FeCoNi2 (Cm)

The starting structure is that of Ni (Fm-3m), with 1/4 of the Ni replaced by Co and 1/4 of the Ni replaced by Fe in one ordered arrangement.

Method
VASP relaxed the cell in LDA, with PBE PAW potentials (Fe, Co, Ni), a 450 eV cutoff, Gaussian smearing of 0.1 eV. A copy was also relaxed with the machine-learned potential MACE-MPA-0.

Computing times, on virtual CPUs of a shared server
Method | k-points | One run
LDA (VASP) | 16×16×9 | 2.9 min on 12 CPUs
MACE-MPA-0 | n/a | under 1 s on 1 CPU
One run is the wall time to compute the 4-atom cell from scratch, at fixed geometry with those k-points, plus any analysis of its bands, orbitals and charges, which differs between methods.

The density of states is a broadened average over interpolated bands, and can be 20% or more from the value at the Fermi level itself. The Fermi velocity is from interpolated bands, which at times puts it 10 to 20% too low. Bulk FeCoNi2 was computed with parallel spins. At its relaxed geometry under LDA, one antiparallel start ends about 65 meV per magnetic atom higher, and no other order was tried. The k-mesh alone can make changes of about 3% in the density of states, so its trend here is hardly resolved.

Structure
The crystal is monoclinic (Cm). Its primitive cell in POSCAR format:
FeCoNi2
1.0
-3.5073 -2.3113 0.0024
-4.2004 0.0016 0.0024
0.6694 0.2006 -4.2058
Fe Co Ni
1 1 2
Direct
0.7501 0.7501 0.246
0.5005 0.5005 0.507
0.0005 0.0005 0.0015
0.2488 0.2488 0.7455

Properties
Property | Method and value
Formation energy (eV/atom) | LDA gives −0.002, MACE-MPA-0 gives −0.018
Spin moment per atom (μB) | LDA gives 1.29
Volume per atom (Å³) | LDA gives 10.21, MACE-MPA-0 gives 11.17
Bulk modulus (GPa) | MACE-MPA-0 gives 188
Density of states at E_F (states/eV per atom) | LDA gives 1.04
Mean Fermi velocity (10⁵ m/s) | LDA gives 2.6

It has no band gap in LDA, and the states at the Fermi level are mainly Ni d, Co d and Fe d. In Quantum ESPRESSO, LDA gives a density of states at E_F of 0.91 states/eV per atom.

Stability
At 0 K, MACE-MPA-0 finds no imaginary vibration in a supercell of 32 atoms.